Tetragonal BaPtIn5 from first principles

The starting structure is a calculated one from the Alexandria database (agm002281895).

We optimised the atoms and lattice with plane-wave PBEsol, keeping the symmetry. For comparison we relaxed it with the hybrid HSE06.

Computing times, on virtual CPUs of a shared AMD EPYC server
Method | k-points | One run
PBEsol | 7×7×5 | 28 s on 1 CPU
r2SCAN | 7×7×5 | 45 s on 1 CPU
HSE06 | 6×6×4 | 47 s on 4 CPUs
One run is the wall time to compute the 7-atom cell from scratch, at fixed geometry with those k-points, plus any analysis of its bands, orbitals and charges, which differs between methods.

The resistivity is only the part that phonons cause in a perfect, ordered crystal, by the Boltzmann equation with harmonic phonons and no thermal expansion. In tests, half of 74 compounds measured 1.1 to 2 times r2SCAN's value, or 1.2 to 2.1 times PBEsol's, in part from their defects. A quarter measured more, carbides often several times as much, and a few about a third less than was computed. Spin-orbit coupling is left out, and can matter with Pt: in tests with Ta, W, Re, Ir and Pt, leaving it out put the resistivity 4 to 36% low. The mean over directions is the inverse of the mean conductivity, and is near a polycrystal's value. HSE06 tends to make a metal's bands too wide and its moments too large, so a GGA is often nearer to measurement.

The crystal is tetragonal (P4/mmm). Its primitive cell in JSON:
{"lattice_angstrom": [[4.7843, 0.0, 0.0], [0.0, 4.7843, 0.0], [0.0, 0.0, 7.7794]], "species": ["In", "In", "In", "In", "In", "Ba", "Pt"], "fractional": [[0.5, 0.5, 0.0], [0.0, 0.5, 0.3078], [0.0, 0.5, 0.6922], [0.5, 0.0, 0.3078], [0.5, 0.0, 0.6922], [0.0, 0.0, 0.0], [0.0, 0.0, 0.5]]}

At 0 K, PBEsol finds no imaginary vibration in a supercell of 126 atoms.

Property | PBEsol | HSE06
Formation energy (eV/atom) | −0.411 | −0.467
Volume per atom (Å³) | 25.44 | 26.30
Resistivity from phonons at 300 K (mean over directions), in μΩ cm | 17.6 | n/a
Bulk modulus (GPa) | 57 | 52

It has no band gap in PBEsol. It has none in HSE06 either.